Relaxed structures: Cd2ZnS3

Films of Cd2ZnS3 with (100) faces were cut to different thicknesses. Each has the bulk's composition, and bare surfaces. Indices refer to the conventional cell of the ordered crystal (C2). On the cubic axes of the simpler crystal in which Zn and Cd aren't told apart, (100) is of the type {110}. The in-plane lattice was held at the bulk's, and all atoms relaxed.

Cd2ZnS3 (C2), relaxed in r2SCAN:
{"group": "C2", "cell": {"a": 12.676, "b": 5.716, "c": 8.088, "beta": 107.76}, "sites": [["Cd", "4c", 0.0031, 0.6658, 0.7629], ["Cd", "4c", 0.1695, 0.1677, 0.5901], ["S", "2a", 0, 0.9549, 0], ["S", "2b", 0, 0.908, 0.5], ["S", "4c", 0.1644, 0.3969, 0.3182], ["S", "4c", 0.1788, 0.4191, 0.8538], ["Zn", "4c", 0.1666, 0.1691, 0.0785]]}

The (100) surface of Cd2ZnS3 (C2), 6.0 Å film, relaxed in r2SCAN:
12
Lattice="5.7166 0 0 0 8.0884 0 0 0 17.2728" pbc="T T F"
S 5.144 4.25 6.453
S 5.144 8.034 6.453
Cd 4.027 2.098 6.909
Zn 4.062 6.142 7.028
Cd 0.753 0.004 8.636
S 2.19 2.098 8.636
Cd 0.753 4.191 8.636
S 2.421 6.142 8.636
Zn 4.062 6.142 10.245
Cd 4.027 2.098 10.364
S 5.144 4.25 10.82
S 5.144 8.034 10.82

The (100) surface of Cd2ZnS3 (C2), 6.0 Å film, relaxed in PBEsol:
12
Lattice="5.6691 0 0 0 8.0199 0 0 0 17.2728" pbc="T T F"
S 5.111 4.212 6.457
S 5.111 7.968 6.457
Cd 4.002 2.08 6.941
Zn 4.029 6.09 7.053
Cd 0.733 0.007 8.636
S 2.166 2.08 8.636
Cd 0.733 4.152 8.636
S 2.381 6.09 8.636
Zn 4.029 6.09 10.22
Cd 4.002 2.08 10.331
S 5.111 4.212 10.816
S 5.111 7.968 10.816

The (100) surface of Cd2ZnS3 (C2), 12.0 Å film, relaxed in r2SCAN:
24
Lattice="5.7166 0 0 0 8.0884 0 0 0 23.2628" pbc="T T F"
S 5.175 4.264 6.425
S 5.175 8.015 6.387
Cd 4.129 2.09 6.945
Zn 4.124 6.146 7.096
Cd 0.861 4.205 8.514
Cd 0.871 8.081 8.478
S 2.261 2.104 8.606
S 2.505 6.137 8.702
S 5.07 8.081 10.572
Cd 3.739 2.165 10.691
S 5.199 4.26 10.703
Zn 3.766 6.133 10.707
Cd 0.88 0.083 12.571
Zn 0.908 4.204 12.555
S 2.341 6.077 12.56
S 2.212 2.256 12.691
S 5.363 4.2 14.561
S 5.12 0.145 14.657
Cd 3.719 6.132 14.749
Cd 3.729 2.256 14.785
Zn 1.266 4.191 16.166
Cd 1.27 0.159 16.318
S 2.316 6.073 16.838
S 2.316 2.322 16.875

The (100) surface of Cd2ZnS3 (C2), 12.0 Å film, relaxed in PBEsol:
24
Lattice="5.6691 0 0 0 8.0199 0 0 0 23.2628" pbc="T T F"
S 5.141 4.229 6.45
S 5.142 7.954 6.416
Cd 4.104 2.076 7
Zn 4.095 6.098 7.144
Cd 0.848 4.171 8.534
Cd 0.857 8.019 8.502
S 2.241 2.089 8.632
S 2.473 6.09 8.73
S 5.03 8.016 10.579
Cd 3.705 2.145 10.697
S 5.153 4.221 10.702
Zn 3.73 6.082 10.717
Zn 0.896 4.167 12.545
Cd 0.871 0.084 12.566
S 2.318 6.028 12.561
S 2.195 2.234 12.684
S 5.308 4.16 14.532
S 5.075 0.14 14.631
Cd 3.682 6.078 14.729
Cd 3.692 2.231 14.761
Zn 1.26 4.151 16.119
Cd 1.269 0.153 16.263
S 2.307 2.295 16.847
S 2.307 6.02 16.813

The (100) surface of Cd2ZnS3 (C2), 18.0 Å film, relaxed in r2SCAN:
36
Lattice="5.7166 0 0 0 8.0884 0 0 0 29.2527" pbc="T T F"
S 5.21 4.262 6.415
S 5.199 8.015 6.359
Cd 4.152 2.09 6.914
Zn 4.149 6.146 7.063
Cd 0.877 4.204 8.521
Cd 0.889 8.08 8.456
S 2.282 2.103 8.571
S 2.526 6.136 8.664
Cd 3.763 2.164 10.647
S 5.096 8.08 10.553
S 5.221 4.259 10.714
Zn 3.792 6.132 10.658
S 2.349 6.073 12.496
Cd 0.907 0.081 12.568
S 2.216 2.261 12.636
Zn 0.914 4.209 12.598
S 5.15 0.151 14.626
Cd 3.767 2.266 14.645
S 5.418 4.195 14.626
Cd 3.767 6.124 14.608
S 2.216 6.129 16.617
Cd 0.907 0.221 16.685
Zn 0.914 4.182 16.655
S 2.349 2.317 16.756
S 5.221 4.131 18.539
Zn 3.792 2.259 18.595
Cd 3.763 6.226 18.606
S 5.096 0.31 18.7
S 2.526 2.254 20.589
Cd 0.877 4.187 20.732
S 2.282 6.287 20.682
Cd 0.889 0.31 20.796
Zn 4.149 2.245 22.19
Cd 4.152 6.301 22.339
S 5.21 4.128 22.837
S 5.199 0.375 22.893

The (100) surface of Cd2ZnS3 (C2), 18.0 Å film, relaxed in PBEsol:
36
Lattice="5.6691 0 0 0 8.0199 0 0 0 29.2527" pbc="T T F"
S 5.168 7.954 6.411
S 5.177 4.227 6.464
Cd 4.129 2.076 6.993
Zn 4.12 6.097 7.133
Cd 0.876 8.018 8.504
S 2.261 2.088 8.62
Cd 0.865 4.17 8.564
S 2.495 6.089 8.714
S 5.056 8.016 10.583
Cd 3.731 2.146 10.676
S 5.176 4.222 10.737
Zn 3.757 6.082 10.69
S 2.327 6.027 12.519
Cd 0.897 0.083 12.585
Zn 0.903 4.174 12.612
S 2.2 2.24 12.651
S 5.108 0.15 14.626
Cd 3.734 2.244 14.643
S 5.366 4.16 14.626
Cd 3.734 6.075 14.61
Zn 0.903 4.145 16.64
S 2.2 6.079 16.602
Cd 0.897 0.216 16.668
S 2.327 2.292 16.734
S 5.176 4.097 18.516
Zn 3.757 2.237 18.563
Cd 3.731 6.173 18.577
S 5.056 0.303 18.669
S 2.495 2.23 20.539
S 2.261 6.231 20.633
Cd 0.876 0.301 20.749
Cd 0.865 4.149 20.689
Zn 4.12 2.222 22.119
Cd 4.129 6.244 22.26
S 5.168 0.365 22.842
S 5.177 4.092 22.789
